Crystal record: VNiP (Pnma)

The starting structure is Materials Project mp-1103470.

Method
VASP relaxed the atoms and the lattice in PBE, with PBE PAW potentials (P, V_pv, Ni_pv), a 520 eV cutoff, Gaussian smearing of 0.1 eV and 5×8×4 k-points along the computed cell's own vectors. The spins are collinear and spin–orbit coupling is left out, so no moment has an orbital part. An atom's moment is the part within a sphere round it, so the atoms' moments needn't add up to the cell's.

Computing times, on virtual CPUs of a shared Intel Xeon server
Method | k-points | Work | Runs | Total CPU time
PBE (VASP) | 5×8×4 | 1 cell of 12 atoms, relaxed | 6 | 3.7 h
A total includes any relaxation, mostly from another method's geometry, and further runs for band edges, spin states, other properties or references, whose cells and meshes can differ.

The PBE formation energy is against the pure elements, each relaxed by the same method, and has no fitted corrections. In a test on known compounds, such values lay typically 0.05 eV per atom from measured enthalpies, and over 0.18 in one case of ten. It doesn't show whether the crystal is stable against other compounds.

Structure
The crystal is orthorhombic, Pnma (No. 62), with a = 5.877 Å, b = 3.482 Å, c = 6.841 Å. These and the sites are of the conventional cell, and the computed one has 12 atoms.

Element | Site | Position | Spin moment in PBE (μB)
P | 4c | 0.2677, 1/4, 0.1278 | 0.00
V | 4c | 0.0268, 1/4, 0.8372 | 0.00
Ni | 4c | 0.1452, 1/4, 0.4352 | 0.00

Results
Net spin moment of the 12-atom cell: PBE gives 0.00 μB
Formation energy: PBE gives −0.773 eV/atom
Volume: PBE gives 11.66 Å³ per atom

In PBE the state given has no atom with a moment of 0.1 μB or more, and no gap or one of under 0.1 eV. Its spins started with sizes of 2.5 μB on V and 1.5 μB on Ni. The crystal was first relaxed from a start with parallel spins, and two other patterns of signs were then tried at that geometry. Both ended with much the same moments as the first. An order that wasn't tried may lie lower. The relaxation kept the symmetry of the atoms and their starting spins. Any distortions of under 0.02 Å were then averaged out.